Relaxed structures: La3Zn2

In La3Zn2, a fraction x of the Zn atoms was replaced by Cd. Every composition used one cell of 10 atoms with 4 of these sites, and the atoms and the lattice relaxed.

La3Zn2 (I4/mmm), relaxed in r2SCAN (our DFT code):
{"group": "I4/mmm", "cell": {"a": 3.819, "c": 19.719}, "sites": [["La", "2a", 0, 0, 0], ["La", "4e", 0, 0, 0.1792], ["Zn", "4e", 0, 0, 0.4077]]}

La3Zn2 (I4/mmm), relaxed in SOGGA (VASP):
{"group": "I4/mmm", "cell": {"a": 3.729, "c": 18.962}, "sites": [["La", "2a", 0, 0, 0], ["La", "4e", 0, 0, 0.1841], ["Zn", "4e", 0, 0, 0.4049]]}

La3Zn2 (I4/mmm), relaxed in r2SCAN+SOC (our DFT code):
{"group": "I4/mmm", "cell": {"a": 3.818, "c": 19.724}, "sites": [["La", "2a", 0, 0, 0], ["La", "4e", 0, 0, 0.1795], ["Zn", "4e", 0, 0, 0.4076]]}

La3Zn2 (started in I4/mmm), relaxed in WC (SIESTA):
{"group": "Fmmm", "cell": {"a": 5.303, "b": 5.304, "c": 19.047}, "sites": [["La", "4a", 0, 0, 0], ["La", "8i", 0, 0, 0.1842], ["Zn", "8i", 0, 0, 0.4033]]}

La6Zn3Cd (Amm2), relaxed in PBEsol (our DFT code):
{"group": "Amm2", "cell": {"a": 5.33, "b": 5.331, "c": 19.314}, "sites": [["Cd", "2a", 0, 0, 0.4043], ["La", "2a", 0, 0, 0.0044], ["La", "2a", 0, 0, 0.1841], ["La", "2a", 0, 0, 0.81], ["La", "2b", 0.5, 0, 0.3098], ["La", "2b", 0.5, 0, 0.5045], ["La", "2b", 0.5, 0, 0.6842], ["Zn", "2a", 0, 0, 0.5982], ["Zn", "2b", 0.5, 0, 0.0983], ["Zn", "2b", 0.5, 0, 0.9022]]}

La6Zn3Cd (Amm2), relaxed in r2SCAN+SOC (our DFT code):
{"group": "Amm2", "cell": {"a": 5.448, "b": 5.448, "c": 19.891}, "sites": [["Cd", "2a", 0, 0, 0.4079], ["La", "2a", 0, 0, 0.0047], ["La", "2a", 0, 0, 0.1787], ["La", "2a", 0, 0, 0.8151], ["La", "2b", 0.5, 0, 0.3151], ["La", "2b", 0.5, 0, 0.5049], ["La", "2b", 0.5, 0, 0.679], ["Zn", "2a", 0, 0, 0.5944], ["Zn", "2b", 0.5, 0, 0.0946], ["Zn", "2b", 0.5, 0, 0.9056]]}

La3ZnCd (Cmcm), relaxed in PBEsol (our DFT code):
{"group": "Cmcm", "cell": {"a": 5.358, "b": 19.499, "c": 5.358}, "sites": [["Cd", "4c", 0, 0.3492, 0.25], ["La", "4c", 0, 0.0586, 0.75], ["La", "4c", 0, 0.2499, 0.75], ["La", "4c", 0, 0.4414, 0.75], ["Zn", "4c", 0, 0.1488, 0.25]]}

La3ZnCd (Cmcm), relaxed in SOGGA (VASP):
{"group": "Cmcm", "cell": {"a": 5.331, "b": 19.375, "c": 5.33}, "sites": [["Cd", "4c", 0, 0.3495, 0.25], ["La", "4c", 0, 0.0581, 0.75], ["La", "4c", 0, 0.2499, 0.75], ["La", "4c", 0, 0.4418, 0.75], ["Zn", "4c", 0, 0.1487, 0.25]]}

La3ZnCd (Cmcm), relaxed in r2SCAN+SOC (our DFT code):
{"group": "Cmcm", "cell": {"a": 5.506, "b": 19.917, "c": 5.51}, "sites": [["Cd", "4c", 0, 0.1546, 0.25], ["La", "4c", 0, 0.0656, 0.75], ["La", "4c", 0, 0.2507, 0.75], ["La", "4c", 0, 0.4366, 0.75], ["Zn", "4c", 0, 0.3476, 0.25]]}

La3ZnCd (Cmcm), relaxed in HSE06 (our DFT code):
{"group": "Cmcm", "cell": {"a": 5.526, "b": 20.432, "c": 5.527}, "sites": [["Cd", "4c", 0, 0.1581, 0.25], ["La", "4c", 0, 0.0688, 0.75], ["La", "4c", 0, 0.25, 0.75], ["La", "4c", 0, 0.4314, 0.75], ["Zn", "4c", 0, 0.3433, 0.25]]}

La3ZnCd (Cmcm), relaxed in HISS (our DFT code):
{"group": "Cmcm", "cell": {"a": 5.541, "b": 20.579, "c": 5.54}, "sites": [["Cd", "4c", 0, 0.341, 0.25], ["La", "4c", 0, 0.0702, 0.75], ["La", "4c", 0, 0.2501, 0.75], ["La", "4c", 0, 0.43, 0.75], ["Zn", "4c", 0, 0.1577, 0.25]]}

La3ZnCd (Cmcm), relaxed in WC (SIESTA):
{"group": "Cmcm", "cell": {"a": 5.396, "b": 19.524, "c": 5.397}, "sites": [["Cd", "4c", 0, 0.1529, 0.25], ["La", "4c", 0, 0.0624, 0.75], ["La", "4c", 0, 0.2501, 0.75], ["La", "4c", 0, 0.438, 0.75], ["Zn", "4c", 0, 0.349, 0.25]]}

La6ZnCd3 (Amm2), relaxed in PBEsol (our DFT code):
{"group": "Amm2", "cell": {"a": 5.386, "b": 5.386, "c": 19.751}, "sites": [["Cd", "2a", 0, 0, 0.3995], ["Cd", "2a", 0, 0, 0.5999], ["Cd", "2b", 0.5, 0, 0.0998], ["La", "2a", 0, 0, 0.1952], ["La", "2a", 0, 0, 0.8096], ["La", "2a", 0, 0, 0.9966], ["La", "2b", 0.5, 0, 0.3097], ["La", "2b", 0.5, 0, 0.4967], ["La", "2b", 0.5, 0, 0.6952], ["Zn", "2b", 0.5, 0, 0.8978]]}

La6ZnCd3 (Amm2), relaxed in r2SCAN+SOC (our DFT code):
{"group": "Amm2", "cell": {"a": 5.54, "b": 5.538, "c": 20.092}, "sites": [["Cd", "2a", 0, 0, 0.4025], ["Cd", "2a", 0, 0, 0.5973], ["Cd", "2b", 0.5, 0, 0.097], ["La", "2a", 0, 0, 0.1884], ["La", "2a", 0, 0, 0.8129], ["La", "2a", 0, 0, 0.9954], ["La", "2b", 0.5, 0, 0.3161], ["La", "2b", 0.5, 0, 0.4977], ["La", "2b", 0.5, 0, 0.6927], ["Zn", "2b", 0.5, 0, 0.9001]]}

La3Cd2 (I4/mmm), relaxed in r2SCAN (our DFT code):
{"group": "I4/mmm", "cell": {"a": 3.926, "c": 20.246}, "sites": [["Cd", "4e", 0, 0, 0.3995], ["La", "2a", 0, 0, 0], ["La", "4e", 0, 0, 0.1923]]}

La3Cd2 (I4/mmm), relaxed in PBEsol (our DFT code):
{"group": "I4/mmm", "cell": {"a": 3.834, "c": 19.943}, "sites": [["Cd", "4e", 0, 0, 0.3989], ["La", "2a", 0, 0, 0], ["La", "4e", 0, 0, 0.1941]]}

La3Cd2 (I4/mmm), relaxed in SOGGA (VASP):
{"group": "I4/mmm", "cell": {"a": 3.815, "c": 19.827}, "sites": [["Cd", "4e", 0, 0, 0.3987], ["La", "2a", 0, 0, 0], ["La", "4e", 0, 0, 0.1945]]}

La3Cd2 (I4/mmm), relaxed in r2SCAN+SOC (our DFT code):
{"group": "I4/mmm", "cell": {"a": 3.937, "c": 20.226}, "sites": [["Cd", "4e", 0, 0, 0.4002], ["La", "2a", 0, 0, 0], ["La", "4e", 0, 0, 0.1911]]}

La3Cd2 (I4/mmm), relaxed in HSE06 (our DFT code):
{"group": "I4/mmm", "cell": {"a": 3.977, "c": 20.518}, "sites": [["Cd", "4e", 0, 0, 0.4049], ["La", "2a", 0, 0, 0], ["La", "4e", 0, 0, 0.1853]]}

La3Cd2 (I4/mmm), relaxed in HISS (our DFT code):
{"group": "I4/mmm", "cell": {"a": 3.983, "c": 20.817}, "sites": [["Cd", "4e", 0, 0, 0.4069], ["La", "2a", 0, 0, 0], ["La", "4e", 0, 0, 0.1827]]}

La3Cd2 (I4/mmm), relaxed in WC (SIESTA):
{"group": "I4/mmm", "cell": {"a": 3.851, "c": 19.986}, "sites": [["Cd", "4e", 0, 0, 0.4003], ["La", "2a", 0, 0, 0], ["La", "4e", 0, 0, 0.1917]]}
